Relaxed structures: RbTl2NbSe4

In RbTl2NbSe4, every Rb atom was replaced by Na, K or Cs. Each began in the structure of RbTl2NbSe4, and the atoms and the lattice relaxed within its symmetry.

RbTl2NbSe4 (I-42m), relaxed in AM05 (VASP):
{"group": "I-42m", "cell": {"a": 7.875, "c": 8.438}, "sites": [["Nb", "2b", 0, 0, 0.5], ["Rb", "2a", 0, 0, 0], ["Se", "8i", 0.1812, 0.1812, 0.3444], ["Tl", "4c", 0, 0.5, 0]]}

RbTl2NbSe4 (I-42m), relaxed in TPSS (VASP):
{"group": "I-42m", "cell": {"a": 7.972, "c": 8.43}, "sites": [["Nb", "2b", 0, 0, 0.5], ["Rb", "2a", 0, 0, 0], ["Se", "8i", 0.1795, 0.1795, 0.3423], ["Tl", "4c", 0, 0.5, 0]]}

RbTl2NbSe4 (I-42m), relaxed in vdW-DF-cx (SIESTA):
{"group": "I-42m", "cell": {"a": 7.871, "c": 8.219}, "sites": [["Nb", "2b", 0, 0, 0.5], ["Rb", "2a", 0, 0, 0], ["Se", "8i", 0.1816, 0.1816, 0.3373], ["Tl", "4c", 0, 0.5, 0]]}

NaTl2NbSe4 (I-42m), relaxed in PBEsol (our DFT code):
{"group": "I-42m", "cell": {"a": 7.876, "c": 7.221}, "sites": [["Na", "2a", 0, 0, 0], ["Nb", "2b", 0, 0, 0.5], ["Se", "8i", 0.1781, 0.1781, 0.3121], ["Tl", "4c", 0, 0.5, 0]]}

NaTl2NbSe4 (I-42m), relaxed in AM05 (VASP):
{"group": "I-42m", "cell": {"a": 7.952, "c": 7.345}, "sites": [["Na", "2a", 0, 0, 0], ["Nb", "2b", 0, 0, 0.5], ["Se", "8i", 0.1766, 0.1766, 0.3147], ["Tl", "4c", 0, 0.5, 0]]}

NaTl2NbSe4 (I-42m), relaxed in TPSS (VASP):
{"group": "I-42m", "cell": {"a": 8.026, "c": 7.343}, "sites": [["Na", "2a", 0, 0, 0], ["Nb", "2b", 0, 0, 0.5], ["Se", "8i", 0.1752, 0.1752, 0.3119], ["Tl", "4c", 0, 0.5, 0]]}

NaTl2NbSe4 (I-42m), relaxed in vdW-DF-cx (SIESTA):
{"group": "I-42m", "cell": {"a": 7.942, "c": 7.31}, "sites": [["Na", "2a", 0, 0, 0], ["Nb", "2b", 0, 0, 0.5], ["Se", "8i", 0.1773, 0.1773, 0.3109], ["Tl", "4c", 0, 0.5, 0]]}

KTl2NbSe4 (I-42m), relaxed in PBEsol (our DFT code):
{"group": "I-42m", "cell": {"a": 7.788, "c": 7.931}, "sites": [["K", "2a", 0, 0, 0], ["Nb", "2b", 0, 0, 0.5], ["Se", "8i", 0.1825, 0.1825, 0.334], ["Tl", "4c", 0, 0.5, 0]]}

KTl2NbSe4 (I-42m), relaxed in AM05 (VASP):
{"group": "I-42m", "cell": {"a": 7.868, "c": 8.126}, "sites": [["K", "2a", 0, 0, 0], ["Nb", "2b", 0, 0, 0.5], ["Se", "8i", 0.1809, 0.1809, 0.3375], ["Tl", "4c", 0, 0.5, 0]]}

KTl2NbSe4 (I-42m), relaxed in TPSS (VASP):
{"group": "I-42m", "cell": {"a": 7.96, "c": 8.118}, "sites": [["K", "2a", 0, 0, 0], ["Nb", "2b", 0, 0, 0.5], ["Se", "8i", 0.1792, 0.1792, 0.3351], ["Tl", "4c", 0, 0.5, 0]]}

KTl2NbSe4 (I-42m), relaxed in vdW-DF-cx (SIESTA):
{"group": "I-42m", "cell": {"a": 7.871, "c": 7.947}, "sites": [["K", "2a", 0, 0, 0], ["Nb", "2b", 0, 0, 0.5], ["Se", "8i", 0.181, 0.181, 0.3305], ["Tl", "4c", 0, 0.5, 0]]}

CsTl2NbSe4 (I-42m), relaxed in PBEsol (our DFT code):
{"group": "I-42m", "cell": {"a": 7.817, "c": 8.555}, "sites": [["Cs", "2a", 0, 0, 0], ["Nb", "2b", 0, 0, 0.5], ["Se", "8i", 0.182, 0.182, 0.3469], ["Tl", "4c", 0, 0.5, 0]]}

CsTl2NbSe4 (I-42m), relaxed in AM05 (VASP):
{"group": "I-42m", "cell": {"a": 7.91, "c": 8.8}, "sites": [["Cs", "2a", 0, 0, 0], ["Nb", "2b", 0, 0, 0.5], ["Se", "8i", 0.1803, 0.1803, 0.3509], ["Tl", "4c", 0, 0.5, 0]]}

CsTl2NbSe4 (I-42m), relaxed in TPSS (VASP):
{"group": "I-42m", "cell": {"a": 8.006, "c": 8.801}, "sites": [["Cs", "2a", 0, 0, 0], ["Nb", "2b", 0, 0, 0.5], ["Se", "8i", 0.1787, 0.1787, 0.3491], ["Tl", "4c", 0, 0.5, 0]]}

CsTl2NbSe4 (I-42m), relaxed in vdW-DF-cx (SIESTA):
{"group": "I-42m", "cell": {"a": 7.898, "c": 8.536}, "sites": [["Cs", "2a", 0, 0, 0], ["Nb", "2b", 0, 0, 0.5], ["Se", "8i", 0.1808, 0.1808, 0.3432], ["Tl", "4c", 0, 0.5, 0]]}

CsTl2NbSe4 (I-42m), held on the lattice of RbTl2NbSe4, relaxed in r2SCAN (our DFT code):
{"group": "I-42m", "cell": {"a": 7.938, "c": 8.37}, "sites": [["Cs", "2a", 0, 0, 0], ["Nb", "2b", 0, 0, 0.5], ["Se", "8i", 0.1806, 0.1806, 0.3448], ["Tl", "4c", 0, 0.5, 0]]}

CsTl2NbSe4 (I-42m), held on the lattice of RbTl2NbSe4, relaxed in PBEsol (our DFT code):
{"group": "I-42m", "cell": {"a": 7.79, "c": 8.217}, "sites": [["Cs", "2a", 0, 0, 0], ["Nb", "2b", 0, 0, 0.5], ["Se", "8i", 0.184, 0.184, 0.3436], ["Tl", "4c", 0, 0.5, 0]]}

CsTl2NbSe4 (I-42m), held on the lattice of RbTl2NbSe4, relaxed in AM05 (VASP):
{"group": "I-42m", "cell": {"a": 7.875, "c": 8.437}, "sites": [["Cs", "2a", 0, 0, 0], ["Nb", "2b", 0, 0, 0.5], ["Se", "8i", 0.1819, 0.1819, 0.3465], ["Tl", "4c", 0, 0.5, 0]]}

CsTl2NbSe4 (I-42m), held on the lattice of RbTl2NbSe4, relaxed in TPSS (VASP):
{"group": "I-42m", "cell": {"a": 7.972, "c": 8.429}, "sites": [["Cs", "2a", 0, 0, 0], ["Nb", "2b", 0, 0, 0.5], ["Se", "8i", 0.1805, 0.1805, 0.345], ["Tl", "4c", 0, 0.5, 0]]}

CsTl2NbSe4 (I-42m), held on the lattice of RbTl2NbSe4, relaxed in vdW-DF-cx (SIESTA):
{"group": "I-42m", "cell": {"a": 7.871, "c": 8.22}, "sites": [["Cs", "2a", 0, 0, 0], ["Nb", "2b", 0, 0, 0.5], ["Se", "8i", 0.1829, 0.1829, 0.3405], ["Tl", "4c", 0, 0.5, 0]]}
